Relaxed structures from a DFT study of Cr on Ga's site in GaN (P63mc)

They can include metastable forms and reference structures, such as a clean host or a free molecule. Learned potentials proposed many of the starting structures, and made any amorphous part.

A periodic cell (CrGa35N36, charge +1, net moment 2 μB), relaxed in DD-RSH-CAM:
72
Lattice="9.5516 0 0 4.7758 8.2719 0 0 0 10.3689" pbc="T T T"
Ga 3.196 1.848 0.017
Ga 6.355 1.848 0.018
Ga 4.78 4.588 0.007
Ga 7.945 4.592 0.014
Ga 11.165 4.587 0.015
Ga 6.366 7.326 0.015
Ga 9.553 7.345 0.014
Ga 12.743 7.323 0.017
N 9.549 1.827 1.864
N 3.183 1.828 1.96
N 6.364 1.828 1.961
N 4.774 4.584 1.959
N 7.955 4.584 1.957
N 11.145 4.583 1.958
N 6.366 7.338 1.958
N 9.55 7.341 1.964
N 12.735 7.338 1.96
Ga 1.604 0.899 2.587
Ga 4.774 0.905 2.605
Ga 7.943 0.898 2.589
Ga 3.186 3.667 2.606
Ga 6.363 3.668 2.606
Ga 9.55 3.682 2.586
Ga 4.775 6.418 2.607
Ga 7.96 6.423 2.604
Ga 11.14 6.422 2.604
N 1.591 0.913 4.537
N 7.966 0.913 4.538
N 9.554 3.664 4.536
N 4.779 0.912 4.556
N 3.187 3.669 4.555
N 6.372 3.669 4.556
N 4.78 6.426 4.556
N 7.963 6.426 4.555
N 11.147 6.426 4.555
Ga 3.186 1.832 5.186
Ga 6.37 1.832 5.187
Ga 9.554 1.83 5.175
Ga 4.779 4.587 5.192
Ga 7.963 4.587 5.187
Ga 11.147 4.586 5.185
Ga 6.37 7.345 5.187
Ga 9.555 7.345 5.192
Ga 12.739 7.343 5.186
N 3.178 1.825 7.149
N 9.548 1.825 7.136
N 4.774 4.585 7.146
N 11.138 4.582 7.148
N 9.55 7.341 7.147
N 12.733 7.344 7.149
N 6.369 1.825 7.15
N 7.962 4.582 7.15
N 6.366 7.346 7.15
Ga 1.588 0.91 7.759
Ga 4.773 0.906 7.776
Ga 7.959 0.908 7.755
Ga 3.184 3.667 7.777
Ga 6.365 3.667 7.777
Ga 9.551 3.661 7.759
Ga 4.775 6.421 7.778
Ga 7.961 6.424 7.778
Ga 11.139 6.423 7.776
N 4.777 0.912 9.738
N 3.189 3.67 9.734
N 6.372 3.669 9.735
N 4.78 6.428 9.736
N 7.964 6.426 9.737
N 11.145 6.424 9.738
N 8.017 0.944 9.761
N 1.535 0.951 9.76
N 9.558 3.597 9.758
Cr 9.547 1.825 10.354

A periodic cell (CrGa35N36, net moment 3 μB), relaxed in DD-RSH-CAM:
72
Lattice="9.5516 0 0 4.7758 8.2719 0 0 0 10.3689" pbc="T T T"
Ga 3.195 1.815 0.005
Ga 6.38 1.834 0.006
Ga 4.764 4.579 0.003
Ga 7.943 4.606 0.014
Ga 11.139 4.604 0.009
Ga 6.375 7.319 0.01
Ga 9.553 7.344 0.002
Ga 12.746 7.349 0.005
N 9.556 1.833 1.929
N 3.183 1.823 1.96
N 6.368 1.827 1.96
N 4.768 4.58 1.958
N 7.95 4.588 1.967
N 11.141 4.587 1.963
N 6.366 7.333 1.964
N 9.55 7.342 1.958
N 12.735 7.342 1.96
Ga 1.588 0.904 2.589
Ga 4.777 0.907 2.597
Ga 7.967 0.913 2.587
Ga 3.178 3.662 2.598
Ga 6.361 3.665 2.599
Ga 9.546 3.666 2.591
Ga 4.772 6.419 2.597
Ga 7.96 6.424 2.602
Ga 11.143 6.426 2.597
N 1.592 0.911 4.549
N 7.969 0.915 4.549
N 4.781 0.911 4.552
N 3.184 3.667 4.552
N 6.367 3.669 4.553
N 9.553 3.668 4.551
N 4.777 6.422 4.55
N 7.965 6.427 4.553
N 11.147 6.428 4.552
Ga 3.186 1.828 5.185
Ga 6.373 1.83 5.186
Ga 9.557 1.832 5.197
Ga 4.775 4.585 5.191
Ga 7.959 4.588 5.187
Ga 11.145 4.589 5.188
Ga 6.368 7.341 5.183
Ga 9.555 7.345 5.191
Ga 12.74 7.346 5.185
N 3.184 1.823 7.141
N 6.367 1.827 7.142
N 4.767 4.579 7.145
N 7.948 4.586 7.14
N 11.14 4.587 7.144
N 6.363 7.331 7.135
N 9.549 7.341 7.145
N 12.735 7.341 7.14
N 9.556 1.83 7.164
Ga 1.605 0.889 7.78
Ga 4.777 0.907 7.783
Ga 7.954 0.905 7.779
Ga 3.176 3.66 7.782
Ga 6.362 3.665 7.782
Ga 9.542 3.685 7.783
Ga 4.772 6.418 7.78
Ga 7.957 6.422 7.785
Ga 11.142 6.426 7.782
N 1.63 0.85 9.734
N 4.792 0.912 9.737
N 7.974 0.915 9.741
N 3.169 3.658 9.739
N 6.362 3.671 9.738
N 9.522 3.732 9.741
N 4.777 6.416 9.736
N 7.964 6.426 9.735
N 11.153 6.436 9.736
Cr 9.582 1.846 10.329

A periodic cell (CrGa35N36, charge -1, net moment 4 μB), relaxed in DD-RSH-CAM:
72
Lattice="9.5516 0 0 4.7758 8.2719 0 0 0 10.3689" pbc="T T T"
Cr 9.551 1.829 0.009
Ga 7.96 4.605 -0.001
Ga 6.377 7.345 0.001
N 6.387 1.838 1.945
N 9.559 7.353 1.948
N 12.749 7.365 1.946
N 3.202 1.836 1.957
N 4.779 4.595 1.952
N 7.965 4.601 1.963
N 11.154 4.607 1.958
N 6.377 7.35 1.964
N 9.6 1.863 2.089
Ga 1.609 0.922 2.612
Ga 4.794 0.921 2.579
Ga 7.998 0.938 2.589
Ga 3.186 3.674 2.586
Ga 6.377 3.676 2.582
Ga 9.565 3.686 2.611
Ga 4.782 6.437 2.583
Ga 7.968 6.435 2.591
Ga 11.158 6.444 2.579
N 4.789 0.922 4.537
N 3.193 3.68 4.544
N 6.375 3.684 4.538
N 4.787 6.435 4.54
N 7.974 6.44 4.546
N 11.154 6.441 4.537
N 1.62 0.914 4.572
N 7.968 0.923 4.553
N 9.563 3.7 4.571
Ga 3.201 1.841 5.19
Ga 6.376 1.845 5.174
Ga 9.569 1.847 5.176
Ga 4.783 4.598 5.183
Ga 7.966 4.604 5.188
Ga 11.155 4.606 5.19
Ga 6.379 7.352 5.188
Ga 9.564 7.358 5.184
Ga 12.746 7.356 5.174
N 3.187 1.836 7.136
N 6.354 1.844 7.116
N 9.555 1.837 7.13
N 4.77 4.589 7.137
N 7.946 4.597 7.131
N 11.146 4.595 7.137
N 6.365 7.335 7.131
N 9.551 7.35 7.137
N 12.736 7.333 7.116
Ga 7.948 0.91 7.745
Ga 1.594 0.905 7.79
Ga 4.776 0.919 7.783
Ga 3.177 3.67 7.784
Ga 6.365 3.673 7.778
Ga 9.543 3.68 7.791
Ga 4.774 6.429 7.778
Ga 7.958 6.429 7.789
Ga 11.145 6.43 7.784
N 7.879 0.87 9.639
N 1.676 0.838 9.706
N 4.779 0.922 9.732
N 3.176 3.669 9.736
N 6.36 3.679 9.731
N 9.525 3.789 9.705
N 4.776 6.423 9.732
N 7.963 6.434 9.734
N 11.15 6.432 9.731
Ga 6.384 1.827 10.344
Ga 12.736 7.37 10.345
Ga 3.175 1.817 10.364
Ga 4.767 4.588 10.364
Ga 11.122 4.596 10.364
Ga 9.556 7.352 10.355

A periodic cell (CrGa35N36, charge -2, net moment 5 μB), relaxed in DD-RSH-CAM:
72
Lattice="9.5516 0 0 4.7758 8.2719 0 0 0 10.3689" pbc="T T T"
Cr 9.566 1.819 0.034
N 3.177 1.838 1.949
N 9.552 7.353 1.947
N 6.359 1.838 1.959
N 4.778 4.596 1.951
N 7.958 4.602 1.956
N 11.143 4.598 1.956
N 6.366 7.359 1.95
N 12.732 7.35 1.959
N 9.527 1.847 2.055
Ga 1.575 0.928 2.599
Ga 4.769 0.919 2.584
Ga 7.952 0.92 2.604
Ga 3.182 3.677 2.58
Ga 6.372 3.675 2.584
Ga 9.546 3.678 2.602
Ga 4.776 6.437 2.582
Ga 7.957 6.438 2.583
Ga 11.142 6.433 2.589
N 4.78 0.919 4.543
N 3.19 3.681 4.536
N 6.374 3.678 4.542
N 4.78 6.435 4.539
N 7.965 6.438 4.541
N 11.146 6.438 4.547
N 1.601 0.92 4.559
N 7.953 0.915 4.564
N 9.557 3.689 4.561
Ga 3.193 1.843 5.177
Ga 6.37 1.839 5.189
Ga 9.551 1.842 5.183
Ga 4.782 4.597 5.179
Ga 7.965 4.601 5.186
Ga 11.151 4.6 5.183
Ga 6.373 7.351 5.179
Ga 9.555 7.355 5.187
Ga 12.739 7.352 5.187
N 3.202 1.845 7.12
N 6.368 1.839 7.135
N 9.557 1.836 7.143
N 4.784 4.594 7.134
N 7.96 4.598 7.132
N 11.16 4.6 7.127
N 6.373 7.339 7.122
N 12.741 7.342 7.132
N 9.556 7.352 7.143
Ga 1.615 0.91 7.76
Ga 4.781 0.922 7.787
Ga 7.959 0.91 7.79
Ga 3.191 3.676 7.774
Ga 6.377 3.674 7.779
Ga 9.563 3.686 7.783
Ga 4.782 6.433 7.775
Ga 7.962 6.43 7.788
Ga 11.152 6.43 7.788
N 1.718 0.859 9.66
N 4.79 0.925 9.736
N 7.878 0.857 9.709
N 3.201 3.682 9.728
N 6.381 3.676 9.732
N 9.574 3.794 9.692
N 4.785 6.432 9.728
N 7.966 6.429 9.735
N 11.156 6.435 9.735
Ga 3.194 1.833 10.35
Ga 6.385 1.829 10.365
Ga 4.792 4.596 10.362
Ga 7.987 4.592 10.36
Ga 11.149 4.603 10.359
Ga 6.383 7.364 10.351
Ga 9.559 7.353 10.354
Ga 12.738 7.355 10.365
